Relaxed structures from a DFT study of Ga on As's site in As2Se3 (P21/c)

They can include metastable forms and reference structures, such as a clean host or a free molecule. Learned potentials proposed many of the starting structures, and made any amorphous part.

A periodic cell (As23GaSe36, charge -2), relaxed in r2SCAN+rVV10 with forces of up to 0.15 eV/Å left:
60
Lattice="0 9.9959 0 0.1042 0 12.0943 12.9675 0 0.0064" pbc="T T T"
As 3.695 6.777 0.111
As 12.347 6.76 0.082
As 8.037 6.732 0.184
As 9.484 3.425 0.451
Se 0.058 8.841 1.081
Se 4.342 8.834 1.151
Se 8.687 8.822 1.172
Se 1.964 2.022 1.347
Se 11.005 1.843 1.389
Se 6.104 1.966 1.452
Se 2.189 5.941 1.836
Se 6.466 5.933 1.893
Se 10.923 5.994 1.868
As 1.562 8.069 2.808
As 9.176 2.503 2.853
As 5.898 8.066 2.853
As 10.223 8.112 2.89
As 0.548 2.97 3.081
As 5 2.973 3.345
Se 12.941 0.875 4.117
Se 4.348 0.879 4.299
Se 10.399 3.973 4.365
Se 0.171 7.016 4.518
Se 8.768 7.103 4.538
Se 4.534 7.06 4.603
Se 6.939 3.619 4.687
Se 2.133 3.787 4.761
Se 9.436 0.672 5.404
Ga 11.371 2.128 5.501
As 2.729 1.779 5.902
As 7.441 1.802 6.21
As 10.278 8.094 6.242
As 5.985 8.237 6.217
As 1.481 8.295 6.171
Se 10.767 5.917 7.18
Se 6.564 6.12 7.193
Se 2.254 6.224 7.154
Se 12.75 2.879 7.307
Se 4.21 3.004 7.446
Se 8.496 3.247 7.815
Se 12.854 8.948 7.835
Se 4.449 9.078 7.918
Se 8.762 8.875 7.995
As 12.338 6.64 8.854
As 8.147 6.745 8.936
As 3.805 6.946 8.851
As 2.756 2.042 9.156
As 11.366 2.184 9.151
As 7.154 2.17 9.562
Se 11.148 4.332 10.149
Se 2.23 4.154 10.173
Se 6.364 4.239 10.478
Se 11.011 7.858 10.541
Se 6.79 7.915 10.63
Se 2.394 7.964 10.57
Se 13.054 1.221 10.68
Se 4.275 1.22 10.862
Se 8.739 1.506 11.214
As 0.604 3.254 11.807
As 4.761 3.241 12.051

A periodic cell (As23GaSe36), relaxed in r2SCAN+rVV10:
60
Lattice="0 9.9959 0 0.1042 0 12.0943 12.9675 0 0.0064" pbc="T T T"
As 3.764 6.761 0.125
As 8.123 6.799 0.15
As 12.42 6.768 0.103
Se 0.106 8.81 1.164
Se 4.41 8.814 1.171
Se 8.772 8.854 1.193
Se 1.987 2.036 1.406
Se 6.178 2.042 1.495
Se 10.623 1.98 1.463
Se 2.256 5.918 1.841
Se 10.908 5.941 1.806
Se 6.595 5.949 1.859
As 1.664 8.031 2.844
As 5.974 8.055 2.857
As 10.33 8.051 2.863
As 0.523 2.99 3.111
As 9.227 2.986 3.193
As 4.873 3.039 3.282
Se 12.841 0.876 4.083
Se 4.263 0.902 4.207
Se 0.276 6.987 4.559
Se 4.607 7.01 4.585
Se 8.857 7.107 4.561
Se 9.222 1.017 4.69
Se 10.689 4.176 4.651
Se 2.003 3.778 4.865
Se 6.574 3.768 4.869
Ga 11.439 2.141 5.585
As 2.695 1.722 5.878
As 7.228 1.793 6.03
As 10.353 8.14 6.195
As 1.669 8.21 6.164
As 5.995 8.24 6.193
Se 10.975 6.061 7.232
Se 2.347 6.157 7.21
Se 6.646 6.184 7.234
Se 4.123 2.933 7.471
Se 12.614 2.762 7.579
Se 8.501 3.027 7.676
Se 0.138 9.012 7.874
Se 8.864 9.035 7.916
Se 4.473 9.087 7.903
As 8.211 6.931 8.917
As 12.541 6.896 8.887
As 3.893 6.961 8.891
As 2.732 1.934 9.205
As 11.244 1.819 9.307
As 6.97 2.017 9.32
Se 2.138 4.056 10.181
Se 10.711 3.985 10.261
Se 6.408 4.135 10.308
Se 2.474 7.972 10.6
Se 6.815 7.986 10.618
Se 11.134 7.964 10.575
Se 12.941 1.137 10.914
Se 4.304 1.207 10.905
Se 8.464 1.178 11.016
As 0.635 3.215 11.906
As 9.245 3.214 12.029
As 4.864 3.267 12.002

A periodic cell (As23GaSe36, charge +2), relaxed in r2SCAN+rVV10 with forces of up to 0.14 eV/Å left:
60
Lattice="0 9.9959 0 0.1042 0 12.0943 12.9675 0 0.0064" pbc="T T T"
As 8.242 6.684 0.142
As 3.934 6.769 0.103
As 12.589 6.777 0.153
Se 8.88 8.745 1.167
Se 0.219 8.835 1.224
Se 4.639 8.797 1.158
Se 10.294 2.052 1.375
Se 1.936 2.022 1.525
Se 6.196 1.997 1.517
Se 6.684 5.827 1.823
Se 2.44 5.942 1.826
Se 11.025 5.859 1.758
As 10.437 7.921 2.826
As 1.852 8.055 2.833
As 6.157 7.949 2.85
As 8.79 2.899 3.04
As 0.712 3.411 3.072
As 4.774 3.039 3.251
Se 8.472 0.805 4.144
Se 12.214 1.791 4.134
Se 4.233 0.885 4.211
Se 10.833 3.707 4.426
Se 9.029 6.821 4.535
Se 0.456 7.035 4.535
Se 4.712 6.962 4.555
Se 6.366 3.765 4.924
Se 2.184 3.876 4.904
As 2.657 1.734 5.859
As 7.037 1.674 5.887
As 10.361 8.151 6.097
As 6.144 8.133 6.169
As 1.827 8.197 6.187
Ga 10.539 3.719 6.844
Se 11.303 6.121 7.095
Se 6.742 6.074 7.242
Se 2.474 6.16 7.256
Se 4.054 2.904 7.502
Se 8.492 2.734 7.579
Se 12.561 2.813 7.69
Se 8.948 8.942 7.878
Se 0.218 8.99 7.857
Se 4.638 9.061 7.867
As 8.34 6.836 8.884
As 4.035 6.971 8.913
As 12.782 6.915 8.984
As 2.688 1.952 9.242
As 6.596 1.789 9.44
As 11.269 1.767 9.432
Se 6.31 4.062 10.218
Se 10.617 3.934 10.277
Se 2.207 4.053 10.288
Se 6.956 7.866 10.59
Se 11.287 7.927 10.594
Se 2.612 7.996 10.614
Se 4.425 1.159 10.863
Se 8.286 1.08 10.976
Se 12.972 1.113 11.015
As 8.953 3.221 11.88
As 0.635 3.203 11.957
As 4.88 3.272 12.031

A periodic cell (As23GaSe36, charge +4), relaxed in r2SCAN+rVV10 with forces of up to 0.18 eV/Å left:
60
Lattice="0 9.9959 0 0.1042 0 12.0943 12.9675 0 0.0064" pbc="T T T"
As 3.833 6.825 0.128
As 12.628 6.818 0.14
As 8.214 6.797 0.166
Se 4.486 8.855 1.217
Se 8.912 8.771 1.331
Se 0.09 8.869 1.298
Se 1.793 2.003 1.533
Se 6.31 1.964 1.5
Se 10.397 2.193 1.578
Se 11.089 5.809 1.73
Se 6.574 5.904 1.767
Se 2.316 5.962 1.831
As 10.581 7.867 2.832
As 6.029 7.99 2.857
As 1.758 8.055 2.889
As 8.675 3.195 2.981
As 4.716 3.032 3.132
As 0.544 3.161 3.265
Se 12.72 1.06 4.233
Se 4.436 0.9 4.263
Se 8.631 1.152 4.396
Se 10.333 4.447 4.499
Se 9.196 6.578 4.649
Se 0.412 6.899 4.579
Se 4.614 7.043 4.595
Se 6.217 3.97 4.817
Se 2.253 3.814 4.86
As 2.794 1.75 5.921
As 6.655 1.885 5.879
Ga 9.927 2.48 6.038
As 1.766 8.124 6.196
As 6.012 8.263 6.197
Se 12.116 1.704 6.439
As 10.882 8.067 6.367
Se 2.439 6.127 7.315
Se 6.712 6.277 7.291
Se 11.221 5.93 7.381
Se 8.194 3.248 7.508
Se 4.178 2.941 7.563
Se 9.124 9.044 7.792
Se 0.074 8.878 7.871
Se 4.505 9.141 7.899
As 8.365 7.033 8.904
As 3.965 7.035 8.966
As 12.767 6.777 9.062
As 2.852 1.847 9.309
As 7.02 1.854 9.293
As 11.082 2.014 9.482
Se 2.212 3.954 10.3
Se 6.555 4.009 10.252
Se 10.76 4.234 10.34
Se 11.264 7.901 10.629
Se 2.526 8.086 10.635
Se 6.992 8.064 10.639
Se 9.007 1.176 10.719
Se 4.539 1.11 10.896
Se 12.774 1.172 10.942
As 0.585 3.229 11.959
As 5.02 3.213 11.967
As 9.206 3.324 11.967

A periodic cell (As23GaSe36, charge -1, net moment 1 μB), relaxed in r2SCAN+rVV10 with forces of up to 0.13 eV/Å left:
60
Lattice="0 9.9959 0 0.1042 0 12.0943 12.9675 0 0.0064" pbc="T T T"
As 3.744 6.775 0.124
As 12.381 6.783 0.088
As 8.086 6.801 0.161
Se 0.081 8.823 1.145
Se 4.379 8.827 1.174
Se 8.741 8.862 1.197
Se 1.972 2.026 1.409
Se 10.674 2.007 1.435
Se 6.217 2.021 1.496
Se 2.225 5.919 1.828
Se 10.878 5.942 1.782
Se 6.556 5.948 1.87
As 1.625 8.035 2.826
As 10.288 8.042 2.863
As 5.95 8.06 2.853
As 0.505 2.972 3.128
As 9.221 3.085 3.073
As 4.955 3.028 3.313
Se 12.874 0.863 4.11
Se 4.299 0.909 4.241
Se 0.244 6.985 4.545
Se 8.814 7.07 4.539
Se 10.7 4.131 4.612
Se 4.594 7.017 4.589
Se 2.038 3.77 4.844
Se 6.684 3.698 4.867
Se 9.327 0.793 4.986
Ga 11.351 2.076 5.569
As 2.716 1.738 5.9
As 7.351 1.721 6.089
As 1.614 8.229 6.152
As 6.013 8.234 6.194
As 10.277 8.16 6.18
Se 2.32 6.184 7.197
Se 6.63 6.163 7.233
Se 10.888 6.051 7.255
Se 12.643 2.764 7.486
Se 4.147 2.967 7.479
Se 8.517 3.08 7.712
Se 13.029 9.013 7.848
Se 8.79 8.998 7.915
Se 4.475 9.082 7.895
As 8.2 6.886 8.936
As 12.461 6.885 8.866
As 3.871 6.965 8.881
As 11.298 1.873 9.249
As 2.755 1.976 9.216
As 7.012 2.078 9.355
Se 10.796 4.037 10.214
Se 2.16 4.088 10.2
Se 6.414 4.179 10.363
Se 2.457 7.982 10.593
Se 6.794 7.979 10.623
Se 11.083 7.976 10.572
Se 12.986 1.149 10.859
Se 4.318 1.2 10.906
Se 8.528 1.218 11
As 0.636 3.21 11.903
As 4.884 3.242 12.028
As 9.344 3.248 12.025

A periodic cell (As23GaSe36, charge +1, net moment 1 μB), relaxed in r2SCAN+rVV10:
60
Lattice="0 9.9959 0 0.1042 0 12.0943 12.9675 0 0.0064" pbc="T T T"
As 3.743 6.759 0.128
As 12.418 6.81 0.082
As 8.102 6.788 0.153
Se 0.01 8.841 1.226
Se 4.388 8.807 1.181
Se 8.761 8.831 1.223
Se 2.003 2.038 1.377
Se 10.616 1.987 1.435
Se 6.197 2.033 1.49
Se 2.201 5.924 1.822
Se 10.905 5.893 1.757
Se 6.568 5.935 1.855
As 1.645 8.031 2.843
As 10.333 7.982 2.848
As 5.954 8.038 2.862
As 0.566 2.97 3.122
As 9.255 2.985 3.191
As 4.885 3.028 3.273
Se 12.87 0.868 4.1
Se 4.282 0.9 4.215
Se 10.832 4.197 4.534
Se 0.271 6.986 4.57
Se 4.575 7.002 4.587
Se 8.868 7.045 4.575
Se 9.276 1.044 4.726
Se 2.038 3.768 4.865
Se 6.58 3.767 4.861
Ga 11.468 2.141 5.6
As 2.721 1.712 5.892
As 7.238 1.8 6.032
As 10.362 8.118 6.196
As 1.662 8.209 6.177
As 5.969 8.238 6.185
Se 10.991 6.044 7.232
Se 2.322 6.157 7.233
Se 6.605 6.185 7.25
Se 4.149 2.937 7.475
Se 12.615 2.784 7.59
Se 8.493 3.042 7.679
Se 0.122 9.022 7.875
Se 8.867 9.023 7.901
Se 4.452 9.094 7.894
As 8.19 6.934 8.917
As 12.556 6.899 8.89
As 3.877 6.974 8.899
As 2.743 1.958 9.208
As 11.221 1.836 9.307
As 6.965 2.024 9.331
Se 2.146 4.075 10.185
Se 10.7 4.001 10.262
Se 6.421 4.142 10.325
Se 2.459 7.991 10.617
Se 6.803 7.987 10.626
Se 11.119 7.976 10.556
Se 4.321 1.218 10.9
Se 12.937 1.157 10.906
Se 8.475 1.163 11.003
As 0.636 3.235 11.903
As 9.219 3.212 12.012
As 4.876 3.276 12.018

A periodic cell (As23GaSe36, charge +3, net moment 1 μB), relaxed in r2SCAN+rVV10 with forces of up to 0.12 eV/Å left:
60
Lattice="0 9.9959 0 0.1042 0 12.0943 12.9675 0 0.0064" pbc="T T T"
As 8.245 6.653 0.135
As 3.928 6.812 0.103
As 12.609 6.791 0.163
Se 8.891 8.706 1.172
Se 4.637 8.837 1.162
Se 0.158 8.858 1.256
Se 10.316 2.022 1.372
Se 6.218 2.034 1.503
Se 1.877 2.075 1.559
Se 11.032 5.813 1.725
Se 6.66 5.841 1.812
Se 2.428 6 1.83
As 10.444 7.858 2.822
As 6.155 7.964 2.845
As 1.847 8.114 2.836
As 8.737 2.891 3.003
As 0.67 3.485 3.094
As 4.812 3.07 3.24
Se 8.489 0.805 4.118
Se 4.228 0.916 4.175
Se 12.112 1.943 4.22
Se 10.703 3.862 4.462
Se 9.022 6.765 4.536
Se 4.705 6.982 4.548
Se 0.481 7.064 4.543
Se 6.434 3.778 4.902
Se 2.162 3.889 4.93
As 7.009 1.648 5.843
As 2.704 1.75 5.865
As 10.392 8.091 6.085
As 6.151 8.135 6.158
As 1.851 8.218 6.194
Ga 10.472 3.773 6.913
Se 11.39 6.095 7.108
Se 6.737 6.079 7.239
Se 2.491 6.179 7.263
Se 12.507 2.616 7.539
Se 4.085 2.928 7.508
Se 8.473 2.628 7.576
Se 8.977 8.886 7.858
Se 0.223 8.997 7.861
Se 4.671 9.082 7.871
As 8.344 6.806 8.882
As 4.045 7.002 8.92
As 12.823 6.937 9.021
As 2.699 1.965 9.234
As 11.297 1.612 9.4
As 6.613 1.786 9.442
Se 10.708 3.83 10.158
Se 6.361 4.07 10.205
Se 2.161 4.06 10.274
Se 6.978 7.859 10.588
Se 11.282 7.913 10.6
Se 2.611 8.043 10.609
Se 4.408 1.208 10.887
Se 8.311 1.053 10.973
Se 13.029 1.069 10.994
As 9.036 3.197 11.815
As 0.579 3.198 11.933
As 4.916 3.332 12.01

A periodic cell (As23GaSe36, charge -2), relaxed in r2SCAN+rVV10:
60
Lattice="0 9.9959 0 0.1042 0 12.0943 12.9675 0 0.0064" pbc="T T T"
As 12.344 6.699 0.135
As 3.799 6.732 0.162
As 8.132 6.764 0.16
Se 0.099 8.771 1.159
Se 4.44 8.809 1.172
Se 8.756 8.848 1.178
Se 2.034 2 1.438
Se 6.243 2.028 1.448
Se 10.582 1.984 1.48
Se 2.279 5.902 1.866
Se 10.835 5.938 1.888
Se 6.611 5.952 1.889
As 1.641 8.036 2.85
As 6.014 8.082 2.862
As 10.311 8.086 2.876
As 0.616 3.008 3.112
As 4.778 2.993 3.162
As 9.212 2.983 3.233
Se 0.058 0.913 4.167
Se 4.249 0.906 4.228
Se 8.555 0.897 4.263
Se 0.252 7.026 4.583
Se 4.625 7.069 4.597
Se 8.906 7.073 4.602
Se 2.21 3.877 4.73
Se 6.364 3.829 4.828
Se 10.777 3.755 4.888
As 6.994 1.812 5.921
As 2.66 1.86 5.918
As 11.589 1.776 6.053
As 1.646 8.236 6.195
As 6.025 8.26 6.222
As 10.337 8.265 6.223
Se 2.32 6.173 7.225
Se 6.709 6.188 7.221
Se 10.953 6.167 7.231
Se 0.071 3.029 7.452
Se 4.099 2.999 7.531
Se 8.417 3.013 7.512
Se 0.121 9.072 7.901
Se 4.488 9.056 7.931
Se 8.866 9.104 7.967
As 3.897 6.917 8.9
As 12.487 6.944 8.924
As 8.254 6.956 8.922
Ga 11.303 1.776 9.094
As 2.629 1.966 9.229
As 7.044 2 9.253
Se 2.116 4.08 10.235
Se 6.414 4.105 10.255
Se 10.912 4.088 10.324
Se 2.498 7.924 10.629
Se 6.829 7.968 10.632
Se 11.098 7.99 10.638
Se 0.094 1.065 10.863
Se 4.269 1.185 10.879
Se 8.605 1.254 10.914
As 0.565 3.091 11.897
As 9.37 3.324 11.941
As 4.896 3.22 11.959

A periodic cell (As23GaSe36), relaxed in r2SCAN+rVV10:
60
Lattice="0 9.9959 0 0.1042 0 12.0943 12.9675 0 0.0064" pbc="T T T"
As 8.107 6.785 0.144
As 3.765 6.729 0.161
As 12.401 6.785 0.152
Se 0.114 8.823 1.218
Se 4.406 8.784 1.201
Se 8.743 8.86 1.151
Se 1.966 1.983 1.542
Se 6.233 1.984 1.451
Se 10.597 2.029 1.515
Se 2.231 5.897 1.866
Se 6.605 5.928 1.863
Se 10.876 5.962 1.877
As 1.644 8.004 2.892
As 5.984 8.029 2.871
As 10.306 8.091 2.851
As 9.081 3.039 3.14
As 0.544 3.011 3.231
As 4.766 3.018 3.151
Se 8.444 0.902 4.086
Se 4.243 0.894 4.192
Se 12.855 0.904 4.225
Se 0.232 6.98 4.6
Se 4.593 6.994 4.59
Se 8.915 7.037 4.571
Se 6.319 3.814 4.832
Se 2.139 3.779 4.887
Se 10.601 3.768 4.866
As 6.966 1.737 5.823
As 2.752 1.729 5.946
As 11.205 1.671 5.865
As 1.641 8.198 6.202
As 5.99 8.2 6.203
As 10.337 8.207 6.185
Se 2.292 6.151 7.267
Se 6.686 6.163 7.252
Se 10.955 6.167 7.266
Se 8.445 2.955 7.374
Se 12.608 2.828 7.454
Se 4.17 2.922 7.556
Se 4.474 9.04 7.915
Se 0.141 9.079 7.907
Se 8.783 9.097 7.861
As 3.872 6.926 8.923
As 8.227 6.998 8.927
As 12.52 6.979 8.939
As 7.255 1.894 9.174
As 2.716 1.933 9.26
Ga 11.496 2.388 9.514
Se 6.627 3.964 10.226
Se 2.151 4.051 10.265
Se 9.319 1.277 10.444
Se 10.819 4.45 10.51
Se 2.48 7.957 10.643
Se 6.799 7.997 10.637
Se 11.155 8.068 10.645
Se 4.296 1.147 10.912
Se 12.933 1.175 10.986
As 5.006 3.2 11.897
As 0.67 3.193 12.029
As 9.349 3.215 11.965

A periodic cell (As23GaSe36, charge -1, atomic moments summing to 0.5 μB), relaxed in r2SCAN+rVV10:
60
Lattice="0 9.9959 0 0.1042 0 12.0943 12.9675 0 0.0064" pbc="T T T"
As 8.087 6.79 0.133
As 12.339 6.771 0.122
As 3.749 6.736 0.152
Se 0.075 8.803 1.214
Se 4.383 8.786 1.212
Se 8.7 8.86 1.171
Se 1.981 1.986 1.544
Se 6.273 1.953 1.467
Se 10.668 2.017 1.536
Se 2.206 5.875 1.844
Se 6.585 5.915 1.849
Se 10.819 5.932 1.869
As 1.597 7.974 2.882
As 5.976 8.022 2.867
As 10.254 8.061 2.868
As 9.166 3.036 3.148
As 0.56 3.014 3.239
As 4.815 2.988 3.166
Se 4.266 0.873 4.21
Se 8.538 0.865 4.161
Se 12.895 0.88 4.251
Se 0.18 6.959 4.589
Se 4.588 6.987 4.592
Se 8.867 7.023 4.587
Se 6.38 3.789 4.83
Se 10.676 3.8 4.848
Se 2.167 3.789 4.876
As 7.034 1.718 5.844
As 2.761 1.736 5.948
As 11.255 1.673 5.874
As 1.56 8.224 6.189
As 5.985 8.207 6.192
As 10.314 8.237 6.172
Se 2.222 6.169 7.269
Se 6.683 6.173 7.25
Se 10.885 6.153 7.305
Se 12.649 2.872 7.443
Se 8.489 2.99 7.379
Se 4.184 2.94 7.546
Se 8.774 9.121 7.849
Se 13.004 9.128 7.826
Se 4.444 9.044 7.889
As 3.826 6.93 8.897
As 8.233 6.997 8.919
As 12.454 6.959 8.93
As 7.309 1.94 9.188
As 2.754 1.942 9.258
Ga 11.528 2.442 9.499
Se 6.67 3.998 10.261
Se 2.202 4.055 10.278
Se 9.366 1.336 10.453
Se 10.903 4.535 10.458
Se 2.458 7.96 10.636
Se 6.783 8 10.62
Se 11.108 8.08 10.639
Se 4.35 1.145 10.892
Se 12.96 1.199 10.965
As 5.051 3.18 11.92
As 0.694 3.206 12.029
As 9.468 3.262 12.001

A periodic cell (As23GaSe36, charge -2), relaxed in r2SCAN+rVV10:
60
Lattice="0 9.9959 0 0.1042 0 12.0943 12.9675 0 0.0064" pbc="T T T"
As 3.716 6.725 0.136
As 12.312 6.692 0.128
As 8.057 6.768 0.136
Se 0.029 8.772 1.169
Se 4.339 8.796 1.171
Se 8.686 8.831 1.18
Se 2.045 1.96 1.413
Se 6.326 2.001 1.424
Se 10.647 1.973 1.463
Se 2.194 5.877 1.827
Se 6.529 5.942 1.852
Se 10.787 5.922 1.869
As 1.571 8.007 2.841
As 5.925 8.063 2.842
As 10.257 8.066 2.861
As 0.654 2.956 3.111
As 4.857 2.966 3.137
As 9.277 2.98 3.215
Se 0.085 0.864 4.148
Se 4.324 0.887 4.207
Se 8.624 0.901 4.255
Se 0.2 6.974 4.578
Se 4.553 7.036 4.581
Se 8.857 7.033 4.584
Se 2.28 3.851 4.693
Se 6.428 3.819 4.806
Se 10.844 3.734 4.877
As 2.695 1.84 5.896
As 7.057 1.811 5.914
As 11.626 1.755 6.067
As 1.595 8.197 6.178
As 10.286 8.225 6.193
As 5.949 8.254 6.193
Se 2.278 6.139 7.212
Se 10.876 6.145 7.246
Se 6.619 6.192 7.22
Se 0.129 3.034 7.412
Se 4.15 2.984 7.496
Se 8.481 3.028 7.489
Se 0.082 9.038 7.887
Se 4.414 9.059 7.903
Se 8.788 9.09 7.911
As 3.829 6.922 8.888
As 12.445 6.917 8.914
As 8.172 6.975 8.909
Ga 11.35 1.837 9.058
As 2.729 1.953 9.22
As 7.136 1.991 9.236
Se 2.213 4.061 10.236
Se 6.509 4.101 10.241
Se 10.954 4.126 10.3
Se 2.425 7.936 10.609
Se 6.758 7.995 10.623
Se 11.074 7.986 10.623
Se 0.097 1.071 10.818
Se 4.376 1.169 10.851
Se 8.705 1.226 10.878
As 0.619 3.075 11.868
As 4.992 3.204 11.934
As 9.429 3.301 11.911

A periodic cell (As47GaSe72, charge -1, atomic moments summing to 0.5 μB), relaxed in r2SCAN+rVV10:
120
Lattice="0.1042 9.9959 12.0943 -0.1042 9.9959 -12.0943 -12.9675 9.9959 -0.0064" pbc="T T T"
Se -2.493 12.054 -10.672
Se -6.456 15.932 -10.279
As -11.397 18.024 -9.264
As -3.947 13.047 -8.974
Se -4.569 10.917 -8.012
Se -0.182 10.91 -7.925
Se -12.796 17.016 -7.526
Se -8.451 17.02 -7.534
Se -6.678 13.832 -7.289
Se -2.39 13.776 -7.275
As -6.05 11.761 -6.27
As -1.789 11.696 -6.238
As -10.301 21.749 -6.21
As -2.739 8.237 -5.96
As -7.046 18.244 -5.937
As -11.409 18.26 -5.934
Se -2.115 6.2 -4.87
Se -10.749 16.212 -4.875
Se -6.396 16.205 -4.866
Se -2.148 16.202 -4.836
Se -0.439 12.898 -4.654
Se -4.561 12.988 -4.735
Se -8.848 12.974 -4.581
Se -8.931 22.982 -4.602
Se -4.274 9.117 -4.263
Se -12.932 19.103 -4.223
Se -8.567 19.099 -4.22
Se -4.256 19.128 -4.238
As -4.861 7.02 -3.219
As -0.525 6.987 -3.215
As -9.17 16.99 -3.213
As -4.816 17.014 -3.209
As -0.573 16.978 -3.191
As -5.752 11.942 -2.919
As -10.266 11.979 -2.857
As -10.362 21.981 -2.875
As -6.01 21.992 -2.874
Ga -1.585 12.45 -2.597
Se -2.259 4.115 -1.88
Se -10.846 14.105 -1.857
Se -10.934 24.091 -1.863
Se -6.364 14.028 -1.834
Se -3.715 11.283 -1.664
Se -2.229 14.528 -1.613
Se -6.267 8.04 -1.497
Se -1.914 8 -1.476
Se -10.578 17.993 -1.485
Se -6.25 17.998 -1.483
Se -1.912 18.108 -1.48
Se -0.07 1.226 -1.194
Se -8.679 11.183 -1.226
Se -0.114 11.204 -1.16
Se -8.77 21.2 -1.219
Se -4.428 21.215 -1.214
As -3.788 3.28 -0.172
As -7.974 13.219 -0.182
As -12.388 13.276 -0.155
As -8.143 23.255 -0.167
As -3.633 13.219 -0.099
As -12.397 23.211 -0.086
As -4.86 6.811 0.088
As -0.532 6.761 0.122
As -9.177 16.752 0.108
As -4.842 16.77 0.11
As -0.554 16.801 0.09
As -9.193 26.757 0.107
Se -4.221 8.867 1.135
Se -8.549 8.812 1.173
Se -12.839 18.803 1.177
Se -8.553 18.805 1.181
Se -4.234 18.829 1.185
Se -12.862 28.834 1.182
Se -11.007 12.041 1.447
Se -6.646 11.954 1.441
Se -6.742 22.03 1.427
Se -2.273 12 1.51
Se -10.965 22.007 1.496
Se -2.074 5.948 1.831
Se -10.688 15.887 1.821
Se -6.359 15.91 1.814
Se -2.056 15.943 1.834
Se -10.708 25.902 1.827
As -6.954 8.041 2.826
As -2.651 8.076 2.819
As -11.292 17.994 2.848
As -6.975 18.021 2.833
As -2.646 18.053 2.836
As -8.059 12.994 3.15
As -8.164 23.041 3.147
As -12.422 13.027 3.183
As -3.726 13.021 3.191
As -12.384 23.041 3.202
Se -8.677 10.891 4.167
Se -4.332 10.896 4.229
Se 0.003 10.913 4.239
Se -8.702 20.917 4.178
Se -4.04 7.044 4.544
Se -12.716 16.989 4.557
Se -8.373 16.995 4.559
Se -4.042 17.01 4.559
Se -10.826 13.801 4.828
Se -6.501 13.79 4.823
Se -2.166 13.82 4.847
Se -10.814 23.817 4.865
As -5.873 11.745 5.908
As -1.53 11.752 5.925
As -10.186 21.758 5.932
As -2.63 8.274 6.145
As -6.988 18.244 6.147
As -11.325 18.249 6.15
Se -10.694 16.184 7.237
Se -6.322 16.204 7.219
Se -4.49 12.999 7.5
Se -0.133 13.004 7.515
Se -12.825 19.118 7.83
Se -8.5 19.086 7.86
As -9.104 16.961 8.869
As -1.541 11.992 9.231
Se -6.513 14.109 10.213
Se -10.483 17.992 10.608

A periodic cell (As47GaSe72, charge -2), relaxed in r2SCAN+rVV10:
120
Lattice="0.1042 9.9959 12.0943 -0.1042 9.9959 -12.0943 -12.9675 9.9959 -0.0064" pbc="T T T"
Se -2.455 12.001 -10.621
Se -6.433 15.915 -10.25
As -11.368 18.023 -9.279
As -3.807 12.999 -8.835
Se -4.454 10.887 -7.86
Se -12.965 20.856 -7.948
Se -12.747 17.015 -7.53
Se -8.418 17.023 -7.537
Se -6.655 13.806 -7.26
Se -2.211 13.729 -7.199
As -5.992 11.778 -6.18
As -10.369 21.831 -6.19
As -1.433 11.741 -6.015
As -2.693 8.273 -5.905
As -11.344 18.258 -5.943
As -7.023 18.261 -5.939
Se -2.037 6.203 -4.882
Se -10.669 16.204 -4.896
Se -6.359 16.204 -4.896
Se -2.089 16.174 -4.882
Se -12.929 23.027 -4.691
Se -8.882 12.987 -4.598
Se -4.611 13.037 -4.616
Se -8.939 22.981 -4.576
Se -4.18 9.097 -4.163
Se -12.86 19.104 -4.226
Se -8.534 19.105 -4.219
Se -4.214 19.101 -4.224
As -4.809 6.965 -3.206
As -0.466 6.985 -3.215
As -0.533 16.943 -3.196
As -9.101 16.981 -3.222
As -4.783 16.977 -3.218
Ga -1.743 11.852 -3.038
As -10.279 11.979 -2.874
As -5.946 11.98 -2.873
As -10.411 21.962 -2.852
As -6.011 21.977 -2.856
Se -10.874 14.096 -1.886
Se -6.561 14.094 -1.86
Se -2.27 4.095 -1.832
Se -2.167 14.14 -1.837
Se -10.89 24.076 -1.821
Se -6.223 7.964 -1.483
Se -1.876 7.968 -1.482
Se -10.509 17.976 -1.488
Se -6.189 17.984 -1.485
Se -1.906 18.015 -1.482
Se -0.019 11.106 -1.263
Se -0.094 1.207 -1.205
Se -8.712 11.187 -1.219
Se -4.363 11.226 -1.241
Se -8.767 21.166 -1.21
Se -4.43 21.188 -1.186
As -12.375 13.242 -0.16
As -3.658 13.314 -0.213
As -12.489 23.106 -0.188
As -3.772 3.231 -0.104
As -8.03 13.216 -0.131
As -8.143 23.203 -0.147
As -4.821 6.746 0.116
As -0.473 6.759 0.12
As -9.109 16.748 0.113
As -0.555 16.704 0.1
As -4.78 16.759 0.119
As -9.162 26.708 0.117
Se -8.517 8.785 1.145
Se -4.152 8.809 1.138
Se -12.763 18.812 1.147
Se -12.847 28.762 1.144
Se -8.469 18.801 1.168
Se -4.164 18.82 1.184
Se -10.969 11.981 1.377
Se -6.623 11.956 1.412
Se -2.327 11.988 1.436
Se -11.001 21.986 1.497
Se -6.708 22.003 1.459
Se -1.99 5.914 1.839
Se -10.628 15.896 1.825
Se -6.302 15.902 1.832
Se -2.061 15.909 1.846
Se -10.682 25.883 1.829
As -6.934 8.047 2.82
As -2.589 8.037 2.819
As -11.241 18.007 2.84
As -6.896 18.017 2.835
As -2.587 18.043 2.854
As -12.347 12.971 3.148
As -3.757 12.981 3.135
As -8.078 12.939 3.151
As -12.401 23.001 3.175
As -8.127 22.998 3.173
Se -8.65 10.868 4.211
Se -4.352 10.887 4.187
Se -0.033 10.905 4.223
Se -8.688 20.887 4.2
Se -3.994 7.027 4.546
Se -12.659 16.998 4.555
Se -8.302 17.012 4.565
Se -3.993 17.04 4.589
Se -10.667 13.84 4.678
Se -6.516 13.796 4.813
Se -2.23 13.801 4.845
Se -10.848 23.798 4.871
As -5.891 11.762 5.888
As -1.57 11.765 5.909
As -10.194 21.752 5.914
As -2.594 8.24 6.156
As -11.265 18.214 6.164
As -6.922 18.241 6.177
Se -10.627 16.153 7.203
Se -6.265 16.184 7.209
Se -4.504 12.994 7.508
Se -0.176 12.996 7.514
Se -12.776 19.058 7.886
Se -8.456 19.05 7.893
As -9.055 16.923 8.875
As -1.576 11.987 9.24
Se -6.494 14.084 10.253
Se -10.45 17.94 10.604
